Na4AuFeO5 (Cmcm)

The starting structure is that of Na4AuCoO5 (Cmcm), with Co replaced by Fe.

VASP relaxed the atoms and the lattice in PBE+U, with PBE PAW potentials (O, Na_pv, Fe_pv, Au), a 520 eV cutoff, Gaussian smearing of 0.05 eV, U = 5.3 eV on Fe d and 5×5×2 k-points along the computed cell's own vectors. r2SCAN was run once at that geometry, with no U, from the same starting spins. The spins are collinear and spin–orbit coupling is left out, so no moment has an orbital part. An atom's moment is the part within a sphere round it, so the atoms' moments needn't add up to the cell's. In a test, such moments on V to Ni lay typically 0.2 to 0.4 μB from measured ordered moments. In a test, a search of spin orders like the one below ended with antiparallel spins for three in four known antiferromagnets, and with parallel ones for seven in eight ferromagnets.

Computing times, on virtual CPUs of a shared Intel Xeon server
Method | k-points | Work | Runs | Total CPU time
PBE+U (VASP) | 5×5×2 | 1 cell of 22 atoms, relaxed | 4 | 86 min
r2SCAN (VASP) | 5×5×2 | 1 cell of 22 atoms, fixed geometry | 1 | 46 min
A total includes any relaxation, mostly from another method's geometry, and further runs for band edges, spin states, other properties or references, whose cells and meshes can differ.

The PBE+U formation energy is against the pure elements, each relaxed by the same method but with no U on Fe. It includes the fitted corrections of Wang et al. (2021) that the Materials Project uses: −0.687 eV for each O and −2.256 eV for each Fe. In a test on known compounds, such values lay typically 0.05 eV per atom from measured enthalpies, and over 0.18 in one case of ten. It doesn't show whether the crystal is stable against other compounds.

The crystal is orthorhombic (Cmcm). Its 22-atom cell in fractional coordinates:
a, b, c = 5.673, 5.673, 10.558 Å; α, β, γ = 90°, 90°, 62.62°
O 0.7096 0.0121 0.6163
O 0.9879 0.2904 0.8837
O 0.0121 0.7096 0.3837
O 0.0121 0.7096 0.1163
O 0.5717 0.4283 0.25
O 0.4283 0.5717 0.75
O 0.2904 0.9879 0.3837
O 0.9879 0.2904 0.6163
O 0.2904 0.9879 0.1163
O 0.7096 0.0121 0.8837
Na 0.9986 0.3627 0.25
Na 0.6373 0.0014 0.25
Na 0.6709 0.6709 0
Na 0.6709 0.6709 0.5
Na 0.3291 0.3291 0
Na 0.0014 0.6373 0.75
Na 0.3291 0.3291 0.5
Na 0.3627 0.9986 0.75
Fe 0.2612 0.7388 0.25
Fe 0.7388 0.2612 0.75
Au 0 0 0
Au 0 0 0.5

Spin moments in μB, in the same order of atoms:
PBE+U: −0.08 −0.08 0.08 0.08 0.24 −0.24 0.08 −0.08 0.08 −0.08 0.00 0.00 0.00 0.00 0.00 0.00 0.00 0.00 4.20 −4.20 0.00 0.00
r2SCAN: −0.11 −0.11 0.11 0.11 0.31 −0.31 0.11 −0.11 0.11 −0.11 0.00 0.00 0.00 0.00 0.00 0.00 0.00 0.00 4.01 −4.01 0.00 0.00

Net spin moment of the 22-atom cell: PBE+U gives 0.00 μB, r2SCAN gives 0.00 μB
Formation energy: PBE+U gives −1.543 eV/atom
Volume: PBE+U gives 13.72 Å³ per atom

In PBE+U the state given has antiparallel spins that cancel, and a gap at the computed k-points. Its spins started with sizes of 5 μB on Fe. The crystal was first relaxed from a start with parallel spins, and one other pattern of signs was then tried at that geometry. That lay 3 meV per atom of Fe below the first state, so it was relaxed in its turn and is the one given. The first had parallel spins, with a net moment of 10.00 μB for this cell. So small a difference leaves the true order open. The relaxation kept the symmetry of the atoms and their starting spins. Any distortions of under 0.02 Å were then averaged out.